Tetragonal CaNiCuSi2 from first principles

The starting structure is a calculated one from the Open Quantum Materials Database.

Method
r2SCAN: meta-GGA DFT (our DFT code), gave the structure
HSE06: hybrid DFT (our DFT code), relaxed for itself

Computing times, on virtual CPUs of a shared AMD EPYC server
Method | k-points | One run
r2SCAN (our DFT code) | 9×9×9 | 44 s on 1 CPU
SCAN (GPAW) | 9×9×9 | not given
HSE06 (our DFT code) | 7×7×7 | 61 s on 2 CPUs
PBEsol+DMFT (w2dynamics) | 12×12×12 | not given
One run is the wall time to compute the 5-atom cell from scratch, at fixed geometry with those k-points, plus any analysis of its bands, orbitals and charges, which differs between methods. DMFT's k-points and times are for primitive cells, which can have fewer atoms, and one run covers its bands and all the iterations of its loop.

The properties listed below are for a state with no moment on Ni. The plasma energy is the unscreened one, from the bands' slopes on the Fermi surface, which was sampled on a fine grid of its own, and not on the k-mesh. It is not the plasmon's energy, which is shifted by transitions between bands. Among metals that have been measured, Drude fits to optical data mostly come within 10% of such values for simple and noble metals. They are up to about 40% lower for transition metals and their compounds, and lower still for strongly correlated ones. The mean over directions is a root mean square. The resistivity is only the part that phonons cause in a perfect, ordered crystal, by the Boltzmann equation with harmonic phonons and no thermal expansion. In tests, half of 74 compounds measured 1.1 to 2 times r2SCAN's value, or 1.2 to 2.1 times PBEsol's, in part from their defects. A quarter measured more, carbides often several times as much, and a few about a third less than was computed. The mean over directions is the inverse of the mean conductivity, and is near a polycrystal's value. HSE06 tends to make a metal's bands too wide and its moments too large, so a GGA is often nearer to measurement.

Structure
Tetragonal, I-4m2 (No. 119), with a = 4.014 Å, c = 9.661 Å
Si 4e (0, 0, 0.374)
Ca 2a (0, 0, 0)
Ni 2d (1/2, 0, 1/4)
Cu 2c (0, 1/2, 1/4)

Properties
Method | Formation energy (eV/atom) | Volume per atom (Å³) | Resistivity from phonons at 300 K (mean over directions), in μΩ cm | Drude plasma energy (mean over directions), in eV
r2SCAN | −0.523 | 15.57 | 12.9 | 5.62
HSE06 | −0.466 | 15.70 | n/a | n/a

It has no band gap in r2SCAN. It has none in HSE06 either. SOGGA11 in the program VASP disagrees on the volume per atom, giving 17.05 Å³. Dynamical mean-field theory (PBEsol+DMFT in w2dynamics; U = 8.5 eV and J = 0.93 eV on Ni d) describes the paramagnet at 600 K. Such results depend on U and J. The paramagnet is a Fermi liquid. It has a mass enhancement of 1.1 and no large unscreened d moment.

Stability
At 0 K, r2SCAN finds no imaginary vibration in a supercell of 320 atoms.